Orthorhombic Fe9Mo3Co2 from first principles

Fe9Mo3Co2 was derived from Fe6Co (I4/mmm) by replacing 25% of the Fe by Mo in an ordered pattern.

We optimised the atoms and lattice with plane-wave r2SCAN, keeping the symmetry. For comparison we relaxed it with PBEsol and the machine-learned potential MACE-MPA-0.

Computing times, on virtual CPUs of a shared AMD EPYC server
Method | k-points | One run
r2SCAN | 9×9×9 | 4.8 min on 12 CPUs
PBEsol | 9×9×9 | 8.2 min on 4 CPUs
MACE-MPA-0 | n/a | under 1 s on 1 CPU
One run is the wall time to compute the 14-atom cell from scratch, at fixed geometry with those k-points, plus any analysis of its bands, orbitals and charges, which differs between methods.

r2SCAN tends to overstate a metal's moments. The density of states is a broadened average over interpolated bands, and can be 20% or more from the value at the Fermi level itself. The spins were started parallel, and another order may lie lower.

Orthorhombic, Amm2 (No. 38), with a = 4.137 Å, b = 4.137 Å, c = 20.342 Å
Fe 2a (0, 0, 0.1432), 2b (1/2, 0, 0.6435), 2b (1/2, 0, 0.3559), 2a (0, 0, 0.8550), 2a (0, 0, 0.2881), 2b (1/2, 0, 0.7872), 2a (0, 0, 0.7147), 2a (0, 0, 0.4285), 2b (1/2, 0, 0.0704)
Mo 2b (1/2, 0, 0.2148), 2b (1/2, 0, 0.9268), 2a (0, 0, 0.5727)
Co 2a (0, 0, 0.9997), 2b (1/2, 0, 0.4995)

In r2SCAN it is unstable against its elements.

Property | Method and value
Formation energy (eV/atom) | PBEsol gives 0.076, MACE-MPA-0 gives 0.088
Spin moment per atom (μB) | PBEsol gives 1.45
Volume per atom (Å³) | PBEsol gives 11.76, MACE-MPA-0 gives 12.38
Density of states within 0.4 eV of E_F (states/eV per atom) | PBEsol gives 1.07